Relaxed structures: Sn2S3Se

Hydrostatic pressure was applied to Sn2S3Se. The atoms and the lattice relaxed at each pressure.

Sn2S3Se (Cm), relaxed in r2SCAN+D3(BJ) (VASP):
{"group": "Cm", "cell": {"a": 24.977, "b": 3.702, "c": 6.404, "beta": 104.82}, "sites": [["S", "2a", 0.1283, 0.5, 0.9617], ["S", "2a", 0.1287, 0, 0.4598], ["S", "2a", 0.2484, 0.5, 0.7482], ["S", "2a", 0.2485, 0, 0.2459], ["S", "2a", 0.3783, 0, 0.0436], ["S", "2a", 0.499, 0.5, 0.9997], ["Se", "2a", 0.0052, 0.5, 0.5042], ["Se", "2a", 0.3722, 0.5, 0.5393], ["Sn", "2a", 0.1881, 0, 0.8535], ["Sn", "2a", 0.1888, 0.5, 0.3542], ["Sn", "2a", 0.4382, 0.5, 0.2678], ["Sn", "2a", 0.439, 0, 0.7755]]}

Sn2S3Se (Cm), relaxed in r2SCAN+rVV10 (VASP):
{"group": "Cm", "cell": {"a": 25.032, "b": 3.7, "c": 6.401, "beta": 104.79}, "sites": [["S", "2a", 0.1283, 0.5, 0.9619], ["S", "2a", 0.1287, 0, 0.46], ["S", "2a", 0.2484, 0.5, 0.7485], ["S", "2a", 0.2485, 0, 0.2462], ["S", "2a", 0.3783, 0, 0.0433], ["S", "2a", 0.499, 0.5, 0.9995], ["Se", "2a", 0.0051, 0.5, 0.5039], ["Se", "2a", 0.3722, 0.5, 0.539], ["Sn", "2a", 0.1881, 0, 0.8538], ["Sn", "2a", 0.1888, 0.5, 0.3544], ["Sn", "2a", 0.4382, 0.5, 0.2676], ["Sn", "2a", 0.439, 0, 0.7752]]}

Sn2S3Se (Cm), relaxed in LDA (CP2K):
{"group": "Cm", "cell": {"a": 23.818, "b": 3.677, "c": 6.359, "beta": 105.44}, "sites": [["S", "2a", 0.0025, 0, 0.0035], ["S", "2a", 0.1248, 0.5, 0.9588], ["S", "2a", 0.1252, 0, 0.456], ["S", "2a", 0.2513, 0.5, 0.7517], ["S", "2a", 0.2515, 0, 0.2485], ["S", "2a", 0.3755, 0, 0.0401], ["Se", "2a", 0.0087, 0.5, 0.5072], ["Se", "2a", 0.3695, 0.5, 0.537], ["Sn", "2a", 0.1876, 0, 0.8531], ["Sn", "2a", 0.1885, 0.5, 0.3541], ["Sn", "2a", 0.4384, 0.5, 0.268], ["Sn", "2a", 0.4394, 0, 0.7754]]}

Sn2S3Se (Cm), at 1.5 GPa, relaxed in r2SCAN+D3(BJ) (VASP):
{"group": "Cm", "cell": {"a": 24.164, "b": 3.681, "c": 6.368, "beta": 105.24}, "sites": [["S", "2a", 0.0014, 0, 0.0024], ["S", "2a", 0.126, 0.5, 0.9602], ["S", "2a", 0.1266, 0, 0.4571], ["S", "2a", 0.2505, 0.5, 0.7511], ["S", "2a", 0.2507, 0, 0.2474], ["S", "2a", 0.376, 0, 0.0408], ["Se", "2a", 0.0074, 0.5, 0.5059], ["Se", "2a", 0.3701, 0.5, 0.5376], ["Sn", "2a", 0.1878, 0, 0.8534], ["Sn", "2a", 0.1889, 0.5, 0.3543], ["Sn", "2a", 0.438, 0.5, 0.2674], ["Sn", "2a", 0.4393, 0, 0.7758]]}

Sn2S3Se (Cm), at 1.5 GPa, relaxed in PBE+D3(BJ) (GPAW):
{"group": "Cm", "cell": {"a": 23.628, "b": 3.685, "c": 6.374, "beta": 105.61}, "sites": [["S", "2a", 0.0038, 0, 0.0053], ["S", "2a", 0.1236, 0.5, 0.9582], ["S", "2a", 0.1243, 0, 0.4543], ["S", "2a", 0.2525, 0.5, 0.7535], ["S", "2a", 0.2529, 0, 0.249], ["S", "2a", 0.3739, 0, 0.0382], ["Se", "2a", 0.0101, 0.5, 0.5082], ["Se", "2a", 0.3678, 0.5, 0.536], ["Sn", "2a", 0.1875, 0, 0.8529], ["Sn", "2a", 0.1889, 0.5, 0.3543], ["Sn", "2a", 0.4379, 0.5, 0.2675], ["Sn", "2a", 0.4396, 0, 0.776]]}

Sn2S3Se (Cm), at 1.5 GPa, relaxed in r2SCAN+rVV10 (VASP):
{"group": "Cm", "cell": {"a": 24.218, "b": 3.68, "c": 6.367, "beta": 105.21}, "sites": [["S", "2a", 0.0014, 0, 0.0023], ["S", "2a", 0.126, 0.5, 0.9603], ["S", "2a", 0.1266, 0, 0.4571], ["S", "2a", 0.2504, 0.5, 0.7513], ["S", "2a", 0.2507, 0, 0.2475], ["S", "2a", 0.3761, 0, 0.0406], ["Se", "2a", 0.0073, 0.5, 0.5057], ["Se", "2a", 0.3702, 0.5, 0.5376], ["Sn", "2a", 0.1878, 0, 0.8534], ["Sn", "2a", 0.1889, 0.5, 0.3545], ["Sn", "2a", 0.438, 0.5, 0.2673], ["Sn", "2a", 0.4393, 0, 0.7756]]}

Sn2S3Se (Cm), at 1.5 GPa, relaxed in LDA (CP2K):
{"group": "Cm", "cell": {"a": 23.176, "b": 3.659, "c": 6.328, "beta": 105.8}, "sites": [["S", "2a", 0.0046, 0, 0.0061], ["S", "2a", 0.1228, 0.5, 0.9574], ["S", "2a", 0.1234, 0, 0.4535], ["S", "2a", 0.2531, 0.5, 0.7541], ["S", "2a", 0.2534, 0, 0.2496], ["S", "2a", 0.3735, 0, 0.0377], ["Se", "2a", 0.0106, 0.5, 0.5087], ["Se", "2a", 0.3678, 0.5, 0.5358], ["Sn", "2a", 0.1873, 0, 0.8527], ["Sn", "2a", 0.1885, 0.5, 0.3541], ["Sn", "2a", 0.4381, 0.5, 0.2676], ["Sn", "2a", 0.4396, 0, 0.7759]]}

Sn2S3Se (Cm), at 3 GPa, relaxed in r2SCAN+D3(BJ) (VASP):
{"group": "Cm", "cell": {"a": 23.665, "b": 3.662, "c": 6.336, "beta": 105.49}, "sites": [["S", "2a", 0.0029, 0, 0.0043], ["S", "2a", 0.1245, 0.5, 0.9594], ["S", "2a", 0.1253, 0, 0.4553], ["S", "2a", 0.2517, 0.5, 0.7531], ["S", "2a", 0.2521, 0, 0.2483], ["S", "2a", 0.3746, 0, 0.0387], ["Se", "2a", 0.0088, 0.5, 0.5068], ["Se", "2a", 0.3688, 0.5, 0.5367], ["Sn", "2a", 0.1875, 0, 0.8532], ["Sn", "2a", 0.189, 0.5, 0.3546], ["Sn", "2a", 0.4378, 0.5, 0.267], ["Sn", "2a", 0.4396, 0, 0.7759]]}

Sn2S3Se (Cm), at 3 GPa, relaxed in PBE+D3(BJ) (GPAW):
{"group": "Cm", "cell": {"a": 23.174, "b": 3.665, "c": 6.34, "beta": 105.84}, "sites": [["S", "2a", 0.0053, 0, 0.0073], ["S", "2a", 0.1221, 0.5, 0.9572], ["S", "2a", 0.123, 0, 0.4523], ["S", "2a", 0.2538, 0.5, 0.7554], ["S", "2a", 0.2543, 0, 0.2497], ["S", "2a", 0.3725, 0, 0.0363], ["Se", "2a", 0.0115, 0.5, 0.5092], ["Se", "2a", 0.3666, 0.5, 0.5352], ["Sn", "2a", 0.1872, 0, 0.8526], ["Sn", "2a", 0.189, 0.5, 0.3544], ["Sn", "2a", 0.4377, 0.5, 0.2672], ["Sn", "2a", 0.4398, 0, 0.7762]]}

Sn2S3Se (Cm), at 3 GPa, relaxed in r2SCAN+rVV10 (VASP):
{"group": "Cm", "cell": {"a": 23.711, "b": 3.661, "c": 6.335, "beta": 105.46}, "sites": [["S", "2a", 0.003, 0, 0.0043], ["S", "2a", 0.1244, 0.5, 0.9594], ["S", "2a", 0.1253, 0, 0.4552], ["S", "2a", 0.2517, 0.5, 0.7532], ["S", "2a", 0.2521, 0, 0.2483], ["S", "2a", 0.3746, 0, 0.0387], ["Se", "2a", 0.0088, 0.5, 0.5067], ["Se", "2a", 0.3689, 0.5, 0.5368], ["Sn", "2a", 0.1875, 0, 0.8532], ["Sn", "2a", 0.189, 0.5, 0.3546], ["Sn", "2a", 0.4378, 0.5, 0.2671], ["Sn", "2a", 0.4396, 0, 0.7759]]}

Sn2S3Se (Cm), at 3 GPa, relaxed in LDA (CP2K):
{"group": "Cm", "cell": {"a": 22.765, "b": 3.641, "c": 6.299, "beta": 106.02}, "sites": [["S", "2a", 0.006, 0, 0.0078], ["S", "2a", 0.1214, 0.5, 0.9565], ["S", "2a", 0.1222, 0, 0.4518], ["S", "2a", 0.2543, 0.5, 0.7559], ["S", "2a", 0.2547, 0, 0.2504], ["S", "2a", 0.3722, 0, 0.0359], ["Se", "2a", 0.0119, 0.5, 0.5097], ["Se", "2a", 0.3666, 0.5, 0.5351], ["Sn", "2a", 0.1871, 0, 0.8525], ["Sn", "2a", 0.1886, 0.5, 0.3542], ["Sn", "2a", 0.4378, 0.5, 0.2673], ["Sn", "2a", 0.4398, 0, 0.7761]]}

Sn2S3Se (Cm), at 6 GPa, relaxed in r2SCAN+D3(BJ) (VASP):
{"group": "Cm", "cell": {"a": 22.988, "b": 3.628, "c": 6.277, "beta": 105.82}, "sites": [["S", "2a", 0.0052, 0, 0.0072], ["S", "2a", 0.1223, 0.5, 0.958], ["S", "2a", 0.1234, 0, 0.4524], ["S", "2a", 0.2536, 0.5, 0.7559], ["S", "2a", 0.2541, 0, 0.2492], ["S", "2a", 0.3725, 0, 0.036], ["Se", "2a", 0.0109, 0.5, 0.5083], ["Se", "2a", 0.367, 0.5, 0.5357], ["Sn", "2a", 0.1871, 0, 0.8527], ["Sn", "2a", 0.1893, 0.5, 0.3548], ["Sn", "2a", 0.4375, 0.5, 0.2667], ["Sn", "2a", 0.4399, 0, 0.7764]]}

Sn2S3Se (Cm), at 6 GPa, relaxed in PBE+D3(BJ) (GPAW):
{"group": "Cm", "cell": {"a": 22.574, "b": 3.628, "c": 6.277, "beta": 106.11}, "sites": [["S", "2a", 0.0074, 0, 0.0101], ["S", "2a", 0.12, 0.5, 0.9561], ["S", "2a", 0.1212, 0, 0.4496], ["S", "2a", 0.2556, 0.5, 0.7582], ["S", "2a", 0.2563, 0, 0.2507], ["S", "2a", 0.3705, 0, 0.0334], ["Se", "2a", 0.0134, 0.5, 0.5104], ["Se", "2a", 0.3649, 0.5, 0.5344], ["Sn", "2a", 0.1867, 0, 0.8522], ["Sn", "2a", 0.1892, 0.5, 0.3546], ["Sn", "2a", 0.4372, 0.5, 0.2667], ["Sn", "2a", 0.4402, 0, 0.7767]]}

Sn2S3Se (Cm), at 6 GPa, relaxed in r2SCAN+rVV10 (VASP):
{"group": "Cm", "cell": {"a": 23.048, "b": 3.628, "c": 6.278, "beta": 105.77}, "sites": [["S", "2a", 0.0051, 0, 0.0071], ["S", "2a", 0.1223, 0.5, 0.9581], ["S", "2a", 0.1234, 0, 0.4524], ["S", "2a", 0.2536, 0.5, 0.7559], ["S", "2a", 0.2541, 0, 0.2492], ["S", "2a", 0.3725, 0, 0.0359], ["Se", "2a", 0.0108, 0.5, 0.5081], ["Se", "2a", 0.3671, 0.5, 0.5358], ["Sn", "2a", 0.1871, 0, 0.8527], ["Sn", "2a", 0.1893, 0.5, 0.3548], ["Sn", "2a", 0.4375, 0.5, 0.2667], ["Sn", "2a", 0.4399, 0, 0.7763]]}

Sn2S3Se (Cm), at 6 GPa, relaxed in LDA (CP2K):
{"group": "Cm", "cell": {"a": 22.22, "b": 3.608, "c": 6.243, "beta": 106.28}, "sites": [["S", "2a", 0.008, 0, 0.0103], ["S", "2a", 0.1196, 0.5, 0.9554], ["S", "2a", 0.1206, 0, 0.4495], ["S", "2a", 0.256, 0.5, 0.7584], ["S", "2a", 0.2566, 0, 0.2514], ["S", "2a", 0.3703, 0, 0.0334], ["Se", "2a", 0.0136, 0.5, 0.5108], ["Se", "2a", 0.3652, 0.5, 0.5343], ["Sn", "2a", 0.1867, 0, 0.8522], ["Sn", "2a", 0.1887, 0.5, 0.3543], ["Sn", "2a", 0.4374, 0.5, 0.2667], ["Sn", "2a", 0.4401, 0, 0.7765]]}
